Relaxed structures: ZrAuZn4

In ZrAuZn4, every Zn atom was replaced by Mg or Cd. Each began in the structure of ZrAuZn4, and the atoms and the lattice relaxed within its symmetry.

ZrAuZn4 (P6/mmm), relaxed in r2SCAN+SOC (our DFT code):
{"group": "P6/mmm", "cell": {"a": 4.293, "c": 5.984}, "sites": [["Au", "1b", 0, 0, 0.5], ["Zn", "4h", "1/3", "2/3", 0.2568], ["Zr", "1a", 0, 0, 0]]}

ZrAuZn4 (P6/mmm), relaxed in SCAN+rVV10 (VASP):
{"group": "P6/mmm", "cell": {"a": 4.247, "c": 5.927}, "sites": [["Au", "1b", 0, 0, 0.5], ["Zn", "4h", "1/3", "2/3", 0.2619], ["Zr", "1a", 0, 0, 0]]}

ZrAuZn4 (P6/mmm), relaxed in vdW-DF-C09 (SIESTA):
{"group": "P6/mmm", "cell": {"a": 4.276, "c": 5.86}, "sites": [["Au", "1b", 0, 0, 0.5], ["Zn", "4h", "1/3", "2/3", 0.255], ["Zr", "1a", 0, 0, 0]]}

ZrAuMg4 (P6/mmm), unstable to distortion according to a learned potential, relaxed in PBEsol (our DFT code):
{"group": "P6/mmm", "cell": {"a": 4.782, "c": 5.938}, "sites": [["Au", "1b", 0, 0, 0.5], ["Mg", "4h", "1/3", "2/3", 0.2546], ["Zr", "1a", 0, 0, 0]]}

ZrAuMg4 (P6/mmm), unstable to distortion according to a learned potential, relaxed in r2SCAN+SOC (our DFT code):
{"group": "P6/mmm", "cell": {"a": 4.802, "c": 5.95}, "sites": [["Au", "1b", 0, 0, 0.5], ["Mg", "4h", "1/3", "2/3", 0.256], ["Zr", "1a", 0, 0, 0]]}

ZrAuCd4 (P6/mmm), unstable to distortion according to a learned potential, relaxed in PBEsol (our DFT code):
{"group": "P6/mmm", "cell": {"a": 4.738, "c": 6.092}, "sites": [["Au", "1b", 0, 0, 0.5], ["Cd", "4h", "1/3", "2/3", 0.2507], ["Zr", "1a", 0, 0, 0]]}

ZrAuCd4 (P6/mmm), unstable to distortion according to a learned potential, relaxed in r2SCAN+SOC (our DFT code):
{"group": "P6/mmm", "cell": {"a": 4.78, "c": 6.145}, "sites": [["Au", "1b", 0, 0, 0.5], ["Cd", "4h", "1/3", "2/3", 0.2509], ["Zr", "1a", 0, 0, 0]]}

ZrAuCd4 (P6/mmm), unstable to distortion according to a learned potential, relaxed in SCAN+rVV10 (VASP):
{"group": "P6/mmm", "cell": {"a": 4.748, "c": 6.075}, "sites": [["Au", "1b", 0, 0, 0.5], ["Cd", "4h", "1/3", "2/3", 0.2523], ["Zr", "1a", 0, 0, 0]]}

ZrAuCd4 (P6/mmm), unstable to distortion according to a learned potential, relaxed in HSE06 (our DFT code):
{"group": "P6/mmm", "cell": {"a": 4.8, "c": 6.189}, "sites": [["Au", "1b", 0, 0, 0.5], ["Cd", "4h", "1/3", "2/3", 0.2501], ["Zr", "1a", 0, 0, 0]]}

ZrAuCd4 (P6/mmm), unstable to distortion according to a learned potential, relaxed in vdW-DF-C09 (SIESTA):
{"group": "P6/mmm", "cell": {"a": 4.741, "c": 6.069}, "sites": [["Au", "1b", 0, 0, 0.5], ["Cd", "4h", "1/3", "2/3", 0.2509], ["Zr", "1a", 0, 0, 0]]}

ZrAuCd4 (P6/mmm), held on the lattice of ZrAuZn4, relaxed in r2SCAN (our DFT code):
{"group": "P6/mmm", "cell": {"a": 4.294, "c": 6.002}, "sites": [["Au", "1b", 0, 0, 0.5], ["Cd", "4h", "1/3", "2/3", 0.2567], ["Zr", "1a", 0, 0, 0]]}

ZrAuCd4 (P6/mmm), held on the lattice of ZrAuZn4, relaxed in PBEsol (our DFT code):
{"group": "P6/mmm", "cell": {"a": 4.267, "c": 5.947}, "sites": [["Au", "1b", 0, 0, 0.5], ["Cd", "4h", "1/3", "2/3", 0.2562], ["Zr", "1a", 0, 0, 0]]}

ZrAuCd4 (P6/mmm), held on the lattice of ZrAuZn4, relaxed in r2SCAN+SOC (our DFT code):
{"group": "P6/mmm", "cell": {"a": 4.293, "c": 5.983}, "sites": [["Au", "1b", 0, 0, 0.5], ["Cd", "4h", "1/3", "2/3", 0.2569], ["Zr", "1a", 0, 0, 0]]}
